Relaxed structures: YLu2Sc3Pd6

A uniaxial stress strained YLu2Sc3Pd6 along [001]. Positive strain is tensile. Indices refer to the conventional cell of the ordered crystal (Immm). On the cubic axes of the simpler crystal in which Lu and Y aren't told apart, [001] is of the type <110>. The atoms and the rest of the lattice relaxed, so that the only stress is the imposed one.

YLu2Sc3Pd6 (Immm), relaxed in r2SCAN:
{"group": "Immm", "cell": {"a": 4.772, "b": 6.736, "c": 14.322}, "sites": [["Lu", "4j", 0, 0.5, 0.1667], ["Pd", "4g", 0, 0.2569, 0], ["Pd", "8l", 0, 0.2469, 0.3308], ["Sc", "2c", 0, 0, 0.5], ["Sc", "4i", 0, 0, 0.1676], ["Y", "2b", 0, 0.5, 0.5]]}

YLu2Sc3Pd6 (Immm), -1% uniaxial strain along [001], relaxed in r2SCAN:
{"group": "Immm", "cell": {"a": 4.793, "b": 6.754, "c": 14.178}, "sites": [["Lu", "4j", 0, 0.5, 0.1669], ["Pd", "4g", 0, 0.2554, 0], ["Pd", "8l", 0, 0.2449, 0.331], ["Sc", "2c", 0, 0, 0.5], ["Sc", "4i", 0, 0, 0.1674], ["Y", "2b", 0, 0.5, 0.5]]}

YLu2Sc3Pd6 (Immm), -1% uniaxial strain along [001], relaxed in PBEsol:
{"group": "Immm", "cell": {"a": 4.753, "b": 6.695, "c": 14.059}, "sites": [["Lu", "4j", 0, 0.5, 0.1669], ["Pd", "4g", 0, 0.2546, 0], ["Pd", "8l", 0, 0.2452, 0.3313], ["Sc", "2c", 0, 0, 0.5], ["Sc", "4i", 0, 0, 0.1673], ["Y", "2b", 0, 0.5, 0.5]]}

YLu2Sc3Pd6 (Immm), -1% uniaxial strain along [001], relaxed in HSE06:
{"group": "Immm", "cell": {"a": 4.815, "b": 6.779, "c": 14.233}, "sites": [["Lu", "4j", 0, 0.5, 0.1668], ["Pd", "4g", 0, 0.2527, 0], ["Pd", "8l", 0, 0.2456, 0.3317], ["Sc", "2c", 0, 0, 0.5], ["Sc", "4i", 0, 0, 0.1674], ["Y", "2b", 0, 0.5, 0.5]]}

YLu2Sc3Pd6 (Immm), -0.5% uniaxial strain along [001], relaxed in r2SCAN:
{"group": "Immm", "cell": {"a": 4.783, "b": 6.745, "c": 14.25}, "sites": [["Lu", "4j", 0, 0.5, 0.1668], ["Pd", "4g", 0, 0.2561, 0], ["Pd", "8l", 0, 0.2459, 0.3309], ["Sc", "2c", 0, 0, 0.5], ["Sc", "4i", 0, 0, 0.1675], ["Y", "2b", 0, 0.5, 0.5]]}

YLu2Sc3Pd6 (Immm), -0.5% uniaxial strain along [001], relaxed in PBEsol:
{"group": "Immm", "cell": {"a": 4.743, "b": 6.685, "c": 14.13}, "sites": [["Lu", "4j", 0, 0.5, 0.1668], ["Pd", "4g", 0, 0.2553, 0], ["Pd", "8l", 0, 0.2462, 0.3312], ["Sc", "2c", 0, 0, 0.5], ["Sc", "4i", 0, 0, 0.1674], ["Y", "2b", 0, 0.5, 0.5]]}

YLu2Sc3Pd6 (Immm), -0.5% uniaxial strain along [001], relaxed in HSE06:
{"group": "Immm", "cell": {"a": 4.804, "b": 6.771, "c": 14.305}, "sites": [["Lu", "4j", 0, 0.5, 0.1667], ["Pd", "4g", 0, 0.2537, 0], ["Pd", "8l", 0, 0.2467, 0.3316], ["Sc", "2c", 0, 0, 0.5], ["Sc", "4i", 0, 0, 0.1675], ["Y", "2b", 0, 0.5, 0.5]]}

YLu2Sc3Pd6 (Immm), +0.5% uniaxial strain along [001], relaxed in r2SCAN:
{"group": "Immm", "cell": {"a": 4.762, "b": 6.728, "c": 14.393}, "sites": [["Lu", "4j", 0, 0.5, 0.1666], ["Pd", "4g", 0, 0.2577, 0], ["Pd", "8l", 0, 0.2479, 0.3307], ["Sc", "2c", 0, 0, 0.5], ["Sc", "4i", 0, 0, 0.1677], ["Y", "2b", 0, 0.5, 0.5]]}

YLu2Sc3Pd6 (Immm), +0.5% uniaxial strain along [001], relaxed in PBEsol:
{"group": "Immm", "cell": {"a": 4.723, "b": 6.668, "c": 14.272}, "sites": [["Lu", "4j", 0, 0.5, 0.1666], ["Pd", "4g", 0, 0.2568, 0], ["Pd", "8l", 0, 0.2482, 0.3309], ["Sc", "2c", 0, 0, 0.5], ["Sc", "4i", 0, 0, 0.1676], ["Y", "2b", 0, 0.5, 0.5]]}

YLu2Sc3Pd6 (Immm), +0.5% uniaxial strain along [001], relaxed in HSE06:
{"group": "Immm", "cell": {"a": 4.782, "b": 6.755, "c": 14.449}, "sites": [["Lu", "4j", 0, 0.5, 0.1665], ["Pd", "4g", 0, 0.2556, 0], ["Pd", "8l", 0, 0.2488, 0.3314], ["Sc", "2c", 0, 0, 0.5], ["Sc", "4i", 0, 0, 0.1677], ["Y", "2b", 0, 0.5, 0.5]]}

YLu2Sc3Pd6 (Immm), +1% uniaxial strain along [001], relaxed in r2SCAN:
{"group": "Immm", "cell": {"a": 4.751, "b": 6.721, "c": 14.465}, "sites": [["Lu", "4j", 0, 0.5, 0.1664], ["Pd", "4g", 0, 0.2584, 0], ["Pd", "8l", 0, 0.2489, 0.3305], ["Sc", "2c", 0, 0, 0.5], ["Sc", "4i", 0, 0, 0.1678], ["Y", "2b", 0, 0.5, 0.5]]}

YLu2Sc3Pd6 (Immm), +1% uniaxial strain along [001], relaxed in PBEsol:
{"group": "Immm", "cell": {"a": 4.714, "b": 6.66, "c": 14.343}, "sites": [["Lu", "4j", 0, 0.5, 0.1664], ["Pd", "4g", 0, 0.2576, 0], ["Pd", "8l", 0, 0.2492, 0.3307], ["Sc", "2c", 0, 0, 0.5], ["Sc", "4i", 0, 0, 0.1677], ["Y", "2b", 0, 0.5, 0.5]]}

YLu2Sc3Pd6 (Immm), +1% uniaxial strain along [001], relaxed in HSE06:
{"group": "Immm", "cell": {"a": 4.771, "b": 6.748, "c": 14.521}, "sites": [["Lu", "4j", 0, 0.5, 0.1664], ["Pd", "4g", 0, 0.2566, 0], ["Pd", "8l", 0, 0.2499, 0.3313], ["Sc", "2c", 0, 0, 0.5], ["Sc", "4i", 0, 0, 0.1678], ["Y", "2b", 0, 0.5, 0.5]]}

YLu2Sc3Pd6 (Immm), +1% uniaxial strain along [001], other dimensions held, relaxed in r2SCAN:
{"group": "Immm", "cell": {"a": 4.772, "b": 6.736, "c": 14.465}, "sites": [["Lu", "4j", 0, 0.5, 0.1665], ["Pd", "4g", 0, 0.2581, 0], ["Pd", "8l", 0, 0.2483, 0.3305], ["Sc", "2c", 0, 0, 0.5], ["Sc", "4i", 0, 0, 0.1678], ["Y", "2b", 0, 0.5, 0.5]]}

YLu2Sc3Pd6 (Immm), +1% uniaxial strain along [001], other dimensions held, relaxed in PBEsol:
{"group": "Immm", "cell": {"a": 4.733, "b": 6.676, "c": 14.343}, "sites": [["Lu", "4j", 0, 0.5, 0.1665], ["Pd", "4g", 0, 0.2573, 0], ["Pd", "8l", 0, 0.2486, 0.3308], ["Sc", "2c", 0, 0, 0.5], ["Sc", "4i", 0, 0, 0.1677], ["Y", "2b", 0, 0.5, 0.5]]}

YLu2Sc3Pd6 (Immm), +1% uniaxial strain along [001], other dimensions held, relaxed in HSE06:
{"group": "Immm", "cell": {"a": 4.793, "b": 6.762, "c": 14.521}, "sites": [["Lu", "4j", 0, 0.5, 0.1665], ["Pd", "4g", 0, 0.2561, 0], ["Pd", "8l", 0, 0.2493, 0.3313], ["Sc", "2c", 0, 0, 0.5], ["Sc", "4i", 0, 0, 0.1678], ["Y", "2b", 0, 0.5, 0.5]]}
